Relaxed structures: ZrAg5

Films of ZrAg5 with (110) faces were cut to different thicknesses. Each has the bulk's composition, and bare surfaces. Indices refer to the conventional cell of the ordered crystal (P4/mmm). On the cubic axes of the simpler crystal in which Zr and Ag aren't told apart, (110) is of the type {100}. The in-plane lattice was held at the bulk's, and all atoms relaxed.

The (110) surface of ZrAg5 (P4/mmm), 4.1 Å film, relaxed in r2SCAN:
12
Lattice="12.281 0 0 0 4.2019 0 0 0 15.0742" pbc="T T F"
Ag 6.141 0 6.547
Zr 0 2.101 6.464
Ag 4.153 2.101 6.522
Ag 8.128 2.101 6.522
Ag 2.132 0 6.563
Ag 10.149 0 6.563
Ag 2.132 2.101 8.512
Ag 6.141 2.101 8.528
Ag 10.149 2.101 8.512
Zr 0 0 8.61
Ag 4.153 0 8.552
Ag 8.128 0 8.552

The (110) surface of ZrAg5 (P4/mmm), 4.1 Å film, relaxed in PBEsol:
12
Lattice="12.1354 0 0 0 4.1486 0 0 0 15.0742" pbc="T T F"
Zr 0 2.074 6.466
Ag 4.098 2.074 6.536
Ag 8.037 2.074 6.536
Ag 2.097 0 6.57
Ag 6.068 0 6.558
Ag 10.038 0 6.57
Ag 4.098 0 8.538
Ag 8.037 0 8.538
Ag 2.097 2.074 8.504
Ag 6.068 2.074 8.516
Ag 10.038 2.074 8.504
Zr 0 0 8.608

The (110) surface of ZrAg5 (P4/mmm), 6.2 Å film, relaxed in r2SCAN:
18
Lattice="12.281 0 0 0 4.2019 0 0 0 17.1485" pbc="T T F"
Ag 2.169 0 6.514
Ag 6.141 0 6.542
Ag 10.112 0 6.514
Zr 0 2.101 6.542
Ag 4.146 2.101 6.527
Ag 8.135 2.101 6.527
Zr 0 0 8.574
Ag 4.167 0 8.574
Ag 8.114 0 8.574
Ag 2.156 2.101 8.574
Ag 6.141 2.101 8.574
Ag 10.125 2.101 8.574
Ag 2.169 0 10.634
Ag 6.141 0 10.607
Ag 10.112 0 10.634
Zr 0 2.101 10.606
Ag 4.146 2.101 10.621
Ag 8.135 2.101 10.621

The (110) surface of ZrAg5 (P4/mmm), 6.2 Å film, relaxed in PBEsol:
18
Lattice="12.1354 0 0 0 4.1486 0 0 0 17.1485" pbc="T T F"
Ag 2.145 0 6.538
Ag 9.991 0 6.538
Ag 6.068 0 6.565
Zr 0 2.074 6.573
Ag 4.1 2.074 6.551
Ag 8.035 2.074 6.551
Zr 0 0 8.574
Ag 4.112 0 8.574
Ag 8.024 0 8.574
Ag 2.125 2.074 8.574
Ag 6.068 2.074 8.574
Ag 10.011 2.074 8.574
Ag 2.145 0 10.61
Ag 6.068 0 10.584
Ag 9.991 0 10.61
Zr 0 2.074 10.575
Ag 4.1 2.074 10.598
Ag 8.035 2.074 10.598

The (110) surface of ZrAg5 (P4/mmm), 8.3 Å film, relaxed in r2SCAN:
24
Lattice="12.281 0 0 0 4.2019 0 0 0 19.2227" pbc="T T F"
Ag 2.153 0 6.5
Ag 6.141 0 6.543
Ag 10.128 0 6.5
Zr 0 2.101 6.494
Ag 4.163 2.101 6.51
Ag 8.119 2.101 6.51
Ag 2.169 2.101 8.543
Ag 10.112 2.101 8.543
Zr 0 0 8.585
Ag 4.155 0 8.576
Ag 8.126 0 8.576
Ag 6.141 2.101 8.563
Zr 0 2.101 10.637
Ag 4.155 2.101 10.646
Ag 8.126 2.101 10.646
Ag 2.169 0 10.679
Ag 6.141 0 10.66
Ag 10.112 0 10.679
Zr 0 0 12.729
Ag 4.163 0 12.713
Ag 8.119 0 12.713
Ag 2.153 2.101 12.723
Ag 6.141 2.101 12.68
Ag 10.128 2.101 12.723

The (110) surface of ZrAg5 (P4/mmm), 8.3 Å film, relaxed in PBEsol:
24
Lattice="12.1354 0 0 0 4.1486 0 0 0 19.2227" pbc="T T F"
Ag 2.129 0 6.534
Ag 10.006 0 6.534
Zr 0 2.074 6.523
Ag 4.114 2.074 6.547
Ag 8.021 2.074 6.547
Ag 6.068 0 6.578
Zr 0 0 8.596
Ag 4.101 0 8.588
Ag 8.034 0 8.588
Ag 2.136 2.074 8.556
Ag 6.068 2.074 8.576
Ag 9.999 2.074 8.556
Ag 6.068 0 10.646
Zr 0 2.074 10.627
Ag 4.101 2.074 10.635
Ag 8.034 2.074 10.635
Ag 2.136 0 10.667
Ag 9.999 0 10.667
Ag 6.068 2.074 12.644
Zr 0 0 12.7
Ag 4.114 0 12.676
Ag 8.021 0 12.676
Ag 2.129 2.074 12.689
Ag 10.006 2.074 12.689
